Relaxed structures: PbSnSSe

Sheets with different numbers of (001) layers were taken from layered PbSnSSe, stacked as in the bulk. Indices refer to the conventional cell of the ordered crystal (Pm). Each sheet stands free in vacuum, and its atoms and in-plane lattice relaxed.

A sheet of PbSnSSe (Pm), 1 layer, relaxed in r2SCAN+rVV10:
8
Lattice="4.3841 0 0 0 4.1736 0 0 0 22.0413" pbc="T T F"
Pb 1.895 2.087 6.712
Se 4.229 0 6.991
Se 2.079 2.087 9.492
Sn 3.926 0 9.718
Pb 0.419 2.087 12.61
S 2.299 0 12.89
S 0.011 2.087 15.243
Sn 2.679 0 15.453

A sheet of PbSnSSe (Pm), 1 layer, relaxed in rVV10:
8
Lattice="4.4022 0 0 0 4.276 0 0 0 22.0413" pbc="T T F"
Pb 1.877 2.138 6.657
Se 4.174 0 6.856
Se 2.017 2.138 9.508
Sn 3.924 0 9.663
Pb 0.443 2.138 12.668
S 2.377 0 12.883
S 0.086 2.138 15.368
Sn 2.71 0 15.506

A sheet of PbSnSSe (Pm), 2 layers, relaxed in r2SCAN+rVV10:
16
Lattice="4.4034 0 0 0 4.1647 0 0 0 33.9587" pbc="T T F"
Pb 1.881 2.082 6.854
Se 4.234 0 7.135
Se 2.08 2.082 9.636
Sn 3.923 0 9.865
Pb 0.469 2.082 12.739
S 2.334 0 13.021
S 0.017 2.082 15.393
Sn 2.745 0 15.617
Pb 1.718 2.082 18.442
Se 4.138 0 18.775
Se 1.982 2.082 21.261
Sn 3.795 0 21.519
Pb 0.361 2.082 24.386
S 2.241 0 24.665
S 4.345 2.082 27.022
Sn 2.63 0 27.23

A sheet of PbSnSSe (Pm), 2 layers, relaxed in rVV10:
16
Lattice="4.4222 0 0 0 4.2674 0 0 0 33.9587" pbc="T T F"
Pb 1.829 2.134 6.638
Se 4.146 0 6.842
Se 1.99 2.134 9.494
Sn 3.896 0 9.658
Pb 0.574 2.134 12.659
S 2.487 0 12.878
S 0.159 2.134 15.387
Sn 2.848 0 15.55
Pb 1.622 2.134 18.497
Se 4.019 0 18.79
Se 1.85 2.134 21.398
Sn 3.718 0 21.618
Pb 0.412 2.134 24.597
S 2.345 0 24.81
S 0.045 2.134 27.305
Sn 2.694 0 27.438
